Relaxed structures: AuInCr4S8

In AuInCr4S8, every S atom was replaced by Se or Te. Each began in the structure of AuInCr4S8, and the atoms and the lattice relaxed within its symmetry.

AuInCr4S8 (F-43m), spin-polarized, relaxed in PBEsol:
{"group": "F-43m", "cell": {"a": 10.081}, "sites": [["Au", "4d", 0.25, 0.25, 0.75], ["Cr", "16e", 0.1214, 0.1214, 0.1214], ["In", "4b", 0, 0, 0.5], ["S", "16e", 0.1112, 0.1112, 0.8888], ["S", "16e", 0.1407, 0.1407, 0.3593]]}

AuInCr4Se8 (F-43m), held on the lattice of AuInCr4S8, spin-polarized, relaxed in PBEsol:
{"group": "F-43m", "cell": {"a": 10.081}, "sites": [["Au", "4d", 0.25, 0.25, 0.75], ["Cr", "16e", 0.1221, 0.1221, 0.1221], ["In", "4b", 0, 0, 0.5], ["Se", "16e", 0.1129, 0.1129, 0.8871], ["Se", "16e", 0.1397, 0.1397, 0.3603]]}
